Relaxed structures: In4AsPSb2

Shear strain was applied to In4AsPSb2 between [010] and [100]. The strain is the decrease of the right angle between them, in hundredths of a radian. Indices refer to the conventional cell of the ordered crystal (Cm). Only the atoms relaxed in the strained cells.

In4AsPSb2 (Cm), relaxed in optB88-vdW (VASP):
{"group": "Cm", "cell": {"a": 14.84, "b": 4.483, "c": 7.775, "beta": 100.1}, "sites": [["As", "2a", 0.1904, 0, 0.0734], ["In", "2a", 0.0059, 0, 0.0204], ["In", "2a", 0.2433, 0, 0.764], ["In", "2a", 0.26, 0.5, 0.2397], ["In", "2a", 0.4905, 0, 0.4773], ["P", "2a", 0.4374, 0.5, 0.3073], ["Sb", "2a", 0.1848, 0.5, 0.5531], ["Sb", "2a", 0.4379, 0, 0.8148]]}

In4AsPSb2 (Cm), relaxed in vdW-DF3-opt2 (Quantum ESPRESSO):
{"group": "Cm", "cell": {"a": 14.716, "b": 4.445, "c": 7.71, "beta": 100.1}, "sites": [["As", "2a", 0.1904, 0, 0.0733], ["In", "2a", 0.0064, 0, 0.0201], ["In", "2a", 0.2434, 0, 0.7644], ["In", "2a", 0.2594, 0.5, 0.2394], ["In", "2a", 0.4904, 0, 0.4774], ["P", "2a", 0.4373, 0.5, 0.307], ["Sb", "2a", 0.1847, 0.5, 0.5535], ["Sb", "2a", 0.438, 0, 0.8149]]}

In4AsPSb2 (Cm), relaxed in r2SCAN+SOC (our DFT code):
{"group": "Cm", "cell": {"a": 14.702, "b": 4.439, "c": 7.699, "beta": 100.09}, "sites": [["As", "2a", 0.1905, 0, 0.0731], ["In", "2a", 0.0063, 0, 0.0207], ["In", "2a", 0.2436, 0, 0.7641], ["In", "2a", 0.2595, 0.5, 0.2394], ["In", "2a", 0.4903, 0, 0.477], ["P", "2a", 0.4371, 0.5, 0.3071], ["Sb", "2a", 0.1846, 0.5, 0.5535], ["Sb", "2a", 0.4382, 0, 0.8151]]}

In4AsPSb2 (Cm), relaxed in r2SCAN0 (our DFT code):
{"group": "Cm", "cell": {"a": 14.598, "b": 4.405, "c": 7.644, "beta": 100.05}, "sites": [["As", "2a", 0.1905, 0, 0.0727], ["In", "2a", 0.0064, 0, 0.0203], ["In", "2a", 0.2437, 0, 0.7635], ["In", "2a", 0.2592, 0.5, 0.2395], ["In", "2a", 0.4904, 0, 0.4776], ["P", "2a", 0.4371, 0.5, 0.3073], ["Sb", "2a", 0.1845, 0.5, 0.5537], ["Sb", "2a", 0.4382, 0, 0.8154]]}

In4AsPSb2 (Cm), relaxed in HSE06 (our DFT code):
{"group": "Cm", "cell": {"a": 14.685, "b": 4.434, "c": 7.691, "beta": 100.06}, "sites": [["As", "2a", 0.1905, 0, 0.0728], ["In", "2a", 0.0061, 0, 0.0204], ["In", "2a", 0.2436, 0, 0.7635], ["In", "2a", 0.2594, 0.5, 0.2395], ["In", "2a", 0.4905, 0, 0.4774], ["P", "2a", 0.4372, 0.5, 0.3074], ["Sb", "2a", 0.1847, 0.5, 0.5537], ["Sb", "2a", 0.4381, 0, 0.8153]]}

In4AsPSb2 (Cm), +1.2% shear strain between [010] and [100], relaxed in r2SCAN (our DFT code):
8
Lattice="-2.2652 -7.3623 0.0004 2.1769 -7.3357 0.0004 0.0081 1.3502 7.5775" pbc="T T T"
Sb -0.044 -8.008 1.401
In -0.068 -10.8 1.789
Sb -0.022 -4.033 3.383
In -0.046 -6.786 3.963
P -0.001 0.012 5.251
In -0.015 -2.509 5.763
As -0.059 -10.646 7.024
In -0.082 -13.282 7.423

In4AsPSb2 (Cm), +1.2% shear strain between [010] and [100], relaxed in PBEsol (our DFT code):
8
Lattice="-2.2526 -7.3276 0 2.1648 -7.3011 0 0.0081 1.3443 7.544" pbc="T T T"
Sb -0.043 -7.972 1.397
In -0.069 -10.752 1.778
Sb -0.024 -4.012 3.372
In -0.045 -6.753 3.947
P 0 0.015 5.225
In -0.015 -2.491 5.738
As -0.057 -10.599 6.989
In -0.081 -13.223 7.387

In4AsPSb2 (Cm), +1.2% shear strain between [010] and [100], relaxed in vdW-DF3-opt2 (Quantum ESPRESSO):
8
Lattice="-2.2665 -7.3711 0.0002 2.1782 -7.3445 0.0002 0.0081 1.3521 7.59" pbc="T T T"
Sb -0.044 -8.02 1.405
In -0.069 -10.815 1.789
Sb -0.024 -4.036 3.389
In -0.045 -6.793 3.967
P 0 0.014 5.26
In -0.015 -2.513 5.773
As -0.058 -10.661 7.034
In -0.082 -13.297 7.438

In4AsPSb2 (Cm), +1.2% shear strain between [010] and [100], relaxed in r2SCAN+SOC (our DFT code):
8
Lattice="-2.2638 -7.3641 0.0012 2.1756 -7.3375 0.0012 0.0081 1.3497 7.5801" pbc="T T T"
Sb -0.045 -8.01 1.403
In -0.068 -10.801 1.79
Sb -0.023 -4.034 3.386
In -0.045 -6.788 3.966
P 0 0.011 5.252
In -0.015 -2.51 5.766
As -0.059 -10.65 7.028
In -0.082 -13.287 7.425

In4AsPSb2 (Cm), +1.2% shear strain between [010] and [100], relaxed in r2SCAN0 (our DFT code):
8
Lattice="-2.2464 -7.312 0.0036 2.1589 -7.2856 0.0036 0.008 1.3377 7.5261" pbc="T T T"
Sb -0.045 -7.954 1.393
In -0.067 -10.723 1.785
Sb -0.022 -4.008 3.361
In -0.044 -6.741 3.935
P 0.001 0.008 5.214
In -0.016 -2.498 5.725
As -0.059 -10.576 6.985
In -0.082 -13.194 7.381

In4AsPSb2 (Cm), +1.2% shear strain between [010] and [100], relaxed in HSE06 (our DFT code):
8
Lattice="-2.2611 -7.3558 0.0034 2.173 -7.3292 0.0034 0.0081 1.346 7.5727" pbc="T T T"
Sb -0.045 -8.002 1.402
In -0.069 -10.789 1.796
Sb -0.023 -4.03 3.382
In -0.044 -6.779 3.961
P 0.001 0.009 5.245
In -0.015 -2.51 5.761
As -0.059 -10.64 7.027
In -0.083 -13.277 7.425

In4AsPSb2 (Cm), +1.2% shear strain between [010] and [100], relaxed in optB88-vdW (CP2K):
8
Lattice="-2.3022 -7.4845 -0.0004 2.2125 -7.4574 -0.0004 0.0082 1.3735 7.7042" pbc="T T T"
Sb -0.044 -8.145 1.428
In -0.071 -10.985 1.813
Sb -0.025 -4.096 3.44
In -0.047 -6.893 4.033
P 0 0.016 5.339
In -0.014 -2.54 5.857
As -0.058 -10.827 7.134
In -0.082 -13.51 7.548

In4AsPSb2 (Cm), +2.4% shear strain between [010] and [100], relaxed in r2SCAN (our DFT code):
8
Lattice="-2.3093 -7.3756 0.0004 2.1328 -7.3224 0.0004 0.0162 1.3502 7.5775" pbc="T T T"
Sb -0.089 -8.009 1.401
In -0.136 -10.8 1.789
Sb -0.045 -4.033 3.384
In -0.091 -6.786 3.963
P -0.001 0.012 5.251
In -0.031 -2.509 5.763
As -0.118 -10.646 7.024
In -0.163 -13.282 7.423

In4AsPSb2 (Cm), +2.4% shear strain between [010] and [100], relaxed in PBEsol (our DFT code):
8
Lattice="-2.2965 -7.3408 0 2.121 -7.2878 0 0.0161 1.3443 7.544" pbc="T T T"
Sb -0.087 -7.972 1.397
In -0.139 -10.752 1.778
Sb -0.047 -4.011 3.372
In -0.09 -6.753 3.947
P 0 0.015 5.225
In -0.029 -2.491 5.738
As -0.115 -10.599 6.989
In -0.162 -13.223 7.387

In4AsPSb2 (Cm), +2.4% shear strain between [010] and [100], relaxed in vdW-DF3-opt2 (Quantum ESPRESSO):
8
Lattice="-2.3107 -7.3845 0.0002 2.134 -7.3312 0.0002 0.0162 1.3521 7.59" pbc="T T T"
Sb -0.088 -8.02 1.405
In -0.139 -10.815 1.789
Sb -0.047 -4.036 3.389
In -0.091 -6.793 3.966
P 0 0.014 5.26
In -0.03 -2.512 5.773
As -0.116 -10.661 7.034
In -0.163 -13.297 7.437

In4AsPSb2 (Cm), +2.4% shear strain between [010] and [100], relaxed in r2SCAN+SOC (our DFT code):
8
Lattice="-2.3079 -7.3774 0.0012 2.1315 -7.3241 0.0012 0.0162 1.3497 7.5801" pbc="T T T"
Sb -0.089 -8.01 1.403
In -0.137 -10.802 1.79
Sb -0.046 -4.034 3.386
In -0.09 -6.788 3.966
P 0.001 0.011 5.252
In -0.03 -2.51 5.766
As -0.117 -10.65 7.028
In -0.164 -13.287 7.425

In4AsPSb2 (Cm), +2.4% shear strain between [010] and [100], relaxed in r2SCAN0 (our DFT code):
8
Lattice="-2.2902 -7.3252 0.0036 2.1151 -7.2723 0.0036 0.0161 1.3377 7.5261" pbc="T T T"
Sb -0.09 -7.954 1.393
In -0.135 -10.723 1.785
Sb -0.044 -4.008 3.362
In -0.088 -6.741 3.935
P 0.002 0.008 5.214
In -0.031 -2.498 5.725
As -0.117 -10.576 6.985
In -0.164 -13.194 7.381

In4AsPSb2 (Cm), +2.4% shear strain between [010] and [100], relaxed in HSE06 (our DFT code):
8
Lattice="-2.3052 -7.3691 0.0034 2.129 -7.3159 0.0033 0.0162 1.346 7.5727" pbc="T T T"
Sb -0.091 -8.002 1.402
In -0.138 -10.789 1.797
Sb -0.047 -4.029 3.382
In -0.087 -6.779 3.96
P 0.003 0.009 5.245
In -0.03 -2.51 5.761
As -0.117 -10.64 7.027
In -0.165 -13.278 7.426

In4AsPSb2 (Cm), +2.4% shear strain between [010] and [100], relaxed in optB88-vdW (CP2K):
8
Lattice="-2.3471 -7.4981 -0.0004 2.1676 -7.4439 -0.0004 0.0165 1.3735 7.7042" pbc="T T T"
Sb -0.09 -8.146 1.425
In -0.143 -10.985 1.816
Sb -0.05 -4.096 3.442
In -0.091 -6.895 4.029
P 0.001 0.016 5.337
In -0.029 -2.54 5.859
As -0.118 -10.826 7.137
In -0.166 -13.509 7.546

In4AsPSb2 (Cm), +3.6% shear strain between [010] and [100], relaxed in r2SCAN (our DFT code):
8
Lattice="-2.3534 -7.3889 0.0004 2.0886 -7.309 0.0004 0.0243 1.3502 7.5775" pbc="T T T"
Sb -0.133 -8.009 1.401
In -0.204 -10.8 1.788
Sb -0.068 -4.033 3.384
In -0.136 -6.786 3.963
P -0.001 0.012 5.251
In -0.046 -2.508 5.763
As -0.177 -10.647 7.024
In -0.245 -13.282 7.423

In4AsPSb2 (Cm), +3.6% shear strain between [010] and [100], relaxed in PBEsol (our DFT code):
8
Lattice="-2.3404 -7.3541 0 2.0771 -7.2745 0 0.0242 1.3443 7.544" pbc="T T T"
Sb -0.131 -7.972 1.397
In -0.208 -10.752 1.778
Sb -0.071 -4.011 3.372
In -0.135 -6.753 3.947
P 0.001 0.015 5.225
In -0.044 -2.491 5.738
As -0.173 -10.599 6.989
In -0.243 -13.223 7.387

In4AsPSb2 (Cm), +3.6% shear strain between [010] and [100], relaxed in optB88-vdW (VASP):
8
Lattice="-2.375 -7.4602 -0.0001 2.1077 -7.3795 -0.0001 0.0246 1.3638 7.6548" pbc="T T T"
Sb -0.134 -8.09 1.417
In -0.211 -10.908 1.807
Sb -0.073 -4.068 3.421
In -0.137 -6.848 4.001
P 0 0.016 5.303
In -0.043 -2.525 5.82
As -0.174 -10.751 7.093
In -0.247 -13.416 7.499

In4AsPSb2 (Cm), +3.6% shear strain between [010] and [100], relaxed in vdW-DF3-opt2 (Quantum ESPRESSO):
8
Lattice="-2.3548 -7.3978 0.0002 2.0899 -7.3178 0.0002 0.0243 1.3521 7.59" pbc="T T T"
Sb -0.132 -8.02 1.405
In -0.208 -10.815 1.789
Sb -0.07 -4.036 3.389
In -0.136 -6.793 3.966
P 0 0.014 5.26
In -0.045 -2.512 5.773
As -0.175 -10.661 7.034
In -0.245 -13.297 7.437

In4AsPSb2 (Cm), +3.6% shear strain between [010] and [100], relaxed in r2SCAN+SOC (our DFT code):
8
Lattice="-2.352 -7.3907 0.0012 2.0874 -7.3108 0.0012 0.0243 1.3497 7.5801" pbc="T T T"
Sb -0.134 -8.01 1.403
In -0.205 -10.802 1.79
Sb -0.068 -4.034 3.386
In -0.134 -6.788 3.965
P 0.001 0.011 5.252
In -0.046 -2.51 5.766
As -0.176 -10.651 7.028
In -0.246 -13.287 7.426

In4AsPSb2 (Cm), +3.6% shear strain between [010] and [100], relaxed in r2SCAN0 (our DFT code):
8
Lattice="-2.3339 -7.3385 0.0037 2.0713 -7.2591 0.0036 0.0241 1.3377 7.5261" pbc="T T T"
Sb -0.135 -7.954 1.393
In -0.204 -10.723 1.785
Sb -0.067 -4.008 3.362
In -0.131 -6.741 3.935
P 0.003 0.008 5.214
In -0.046 -2.498 5.726
As -0.176 -10.576 6.985
In -0.246 -13.194 7.381

In4AsPSb2 (Cm), +3.6% shear strain between [010] and [100], relaxed in HSE06 (our DFT code):
8
Lattice="-2.3492 -7.3825 0.0034 2.0849 -7.3026 0.0033 0.0243 1.346 7.5727" pbc="T T T"
Sb -0.137 -8.002 1.402
In -0.207 -10.789 1.797
Sb -0.07 -4.029 3.382
In -0.13 -6.778 3.96
P 0.005 0.01 5.244
In -0.045 -2.51 5.761
As -0.176 -10.64 7.027
In -0.248 -13.278 7.426
